Crystal record: Tm3Mn2C6 (P63/m)

The starting structure is that of Gd3Mn2C6 (P63/m), with Gd replaced by Tm.

VASP relaxed the atoms and the lattice in PBE, with PBE PAW potentials (C, Mn_pv, Tm_3), a 520 eV cutoff, Gaussian smearing of 0.1 eV and 4×4×6 k-points along the computed cell's own vectors. The spins are collinear and spin–orbit coupling is left out, so no moment has an orbital part. An atom's moment is the part within a sphere round it, so the atoms' moments needn't add up to the cell's. In a test, such moments on V to Ni lay typically 0.2 to 0.4 μB from measured ordered moments. In a test, a search of spin orders like the one below ended with antiparallel spins for three in four known antiferromagnets, and with parallel ones for seven in eight ferromagnets.

Computing times, on virtual CPUs of a shared Intel Xeon server
Method | k-points | Work | Runs | Total CPU time
PBE (VASP) | 4×4×6 | 1 cell of 22 atoms, relaxed | 5 | 2 h
A total includes any relaxation, mostly from another method's geometry, and further runs for band edges, spin states, other properties or references, whose cells and meshes can differ.

The 4f electrons of Tm are frozen in the core, as in Tm³⁺, so no computed moment includes theirs. By Hund's rules the free ion has 7 μB, from spin and orbit together, and a crystal's field can lower that. The PBE formation energy is against the pure elements, each relaxed by the same method, and has no fitted corrections. In a test on known compounds, such values lay typically 0.05 eV per atom from measured enthalpies, and over 0.18 in one case of ten. It doesn't show whether the crystal is stable against other compounds.

Property | Method and value
Net spin moment of the 22-atom cell, without the 4f electrons of Tm | PBE gives 4.20 μB
Formation energy | PBE gives −0.293 eV/atom
Volume | PBE gives 12.42 Å³ per atom

In PBE the state given has parallel spins, and no gap or one of under 0.1 eV. Its spins started with sizes of 4 μB on Mn. The crystal was first relaxed from a start with parallel spins, and two other patterns of signs were then tried at that geometry. The first state is the one given. The nearest other had antiparallel spins that cancel, and lay 21 meV per atom of Mn above it. An order that wasn't tried may lie lower. The relaxation kept the symmetry of the atoms and their starting spins. Any distortions of under 0.02 Å were then averaged out.

The crystal is hexagonal (P63/m). Its 22-atom cell in fractional coordinates:
a, b, c = 8.034, 8.034, 4.89 Å; α, β, γ = 90°, 90°, 120°
C 0.7741 0.8049 0.25
C 0.9692 0.7741 0.75
C 0.8049 0.0308 0.75
C 0.1951 0.9692 0.25
C 0.0308 0.2259 0.25
C 0.2259 0.1951 0.75
C 0.5779 0.7104 0.25
C 0.8675 0.5779 0.75
C 0.7104 0.1325 0.75
C 0.2896 0.8675 0.25
C 0.4221 0.2896 0.75
C 0.1325 0.4221 0.25
Mn 0 0 0
Mn 0 0 0.5
Mn 0.3333 0.6667 0.25
Mn 0.6667 0.3333 0.75
Tm 0.6839 0.0598 0.25
Tm 0.6241 0.6839 0.75
Tm 0.0598 0.3759 0.75
Tm 0.9402 0.6241 0.25
Tm 0.3759 0.3161 0.25
Tm 0.3161 0.9402 0.75

Spin moments in μB, without the 4f electrons of Tm, in the same order of atoms:
PBE: −0.03 −0.03 −0.03 −0.03 −0.03 −0.03 −0.02 −0.02 −0.02 −0.02 −0.02 −0.02 1.68 1.68 0.74 0.74 −0.04 −0.04 −0.04 −0.04 −0.04 −0.04